Relaxed structures: CdMnTe2

Shear strain was applied to CdMnTe2 between [100] and [010]. The strain is the decrease of the right angle between them, in hundredths of a radian. Indices refer to the conventional cell of the ordered crystal (Cm). On the cubic axes of the simpler crystal in which Mn and Cd aren't told apart, [010] is of the type <110> and [100] is of the type <211>. Only the atoms relaxed in the strained cells.

CdMnTe2 (Cm), spin-polarized, relaxed in vdW-DF2 (SIESTA):
{"group": "Cm", "cell": {"a": 8.092, "b": 4.717, "c": 8.123, "beta": 109.49}, "sites": [["Cd", "2a", 0.0017, 0, 0.0048], ["Mn", "2a", 0.4988, 0, 0.4949], ["Te", "2a", 0.1187, 0.5, 0.8606], ["Te", "2a", 0.1307, 0, 0.3897]]}

CdMnTe2 (Cm), +0.75% shear strain between [100] and [010], spin-polarized, relaxed in PBEsol (VASP):
8
Lattice="-0.0169 -4.5133 0 2.5651 0.0096 -7.3012 7.6992 0.0289 -0.0007" pbc="T T T"
Cd 2.552 -4.499 -7.266
Cd 6.41 -2.228 -7.267
Te 6.411 -2.237 -4.454
Te 2.57 0.006 -4.454
Mn 5.12 -4.49 -3.691
Mn 8.978 -2.219 -3.691
Te 1.261 -2.256 -1.017
Te 5.119 0.015 -1.017

CdMnTe2 (Cm), +1.5% shear strain between [100] and [010], spin-polarized, relaxed in PBEsol (VASP):
8
Lattice="-0.0339 -4.5133 0 2.5651 0.0192 -7.3012 7.6992 0.0577 -0.0007" pbc="T T T"
Cd 2.536 -4.487 -7.266
Cd 6.402 -2.201 -7.267
Te 6.403 -2.215 -4.454
Te 2.57 0.012 -4.454
Mn 5.103 -4.466 -3.691
Mn 8.969 -2.181 -3.691
Te 1.253 -2.256 -1.017
Te 5.119 0.029 -1.017

CdMnTe2 (Cm), +1.5% shear strain between [100] and [010], spin-polarized, relaxed in vdW-DF2 (SIESTA):
8
Lattice="-0.0356 -4.7167 0 2.702 0.0201 -7.6605 8.0923 0.0603 -0.007" pbc="T T T"
Cd 2.668 -4.687 -7.623
Cd 6.732 -2.299 -7.627
Te 6.735 -2.316 -4.68
Te 2.707 0.012 -4.676
Mn 5.365 -4.671 -3.873
Mn 9.429 -2.282 -3.876
Te 1.32 -2.356 -1.069
Te 5.384 0.033 -1.073

CdMnTe2 (Cm), +2.25% shear strain between [100] and [010], spin-polarized, relaxed in PBEsol (VASP):
8
Lattice="-0.0508 -4.5133 0 2.5651 0.0288 -7.3012 7.6992 0.0866 -0.0007" pbc="T T T"
Cd 2.519 -4.473 -7.266
Cd 6.394 -2.173 -7.267
Te 6.394 -2.195 -4.454
Te 2.57 0.019 -4.454
Mn 5.086 -4.443 -3.691
Mn 8.961 -2.143 -3.691
Te 1.244 -2.256 -1.017
Te 5.119 0.044 -1.018

CdMnTe2 (Cm), +2.25% shear strain between [100] and [010], spin-polarized, relaxed in vdW-DF2 (SIESTA):
8
Lattice="-0.0534 -4.7167 0 2.702 0.0301 -7.6605 8.0923 0.0905 -0.007" pbc="T T T"
Cd 2.651 -4.673 -7.623
Cd 6.724 -2.27 -7.627
Te 6.725 -2.294 -4.679
Te 2.706 0.019 -4.676
Mn 5.346 -4.647 -3.873
Mn 9.418 -2.243 -3.876
Te 1.313 -2.355 -1.07
Te 5.386 0.049 -1.073
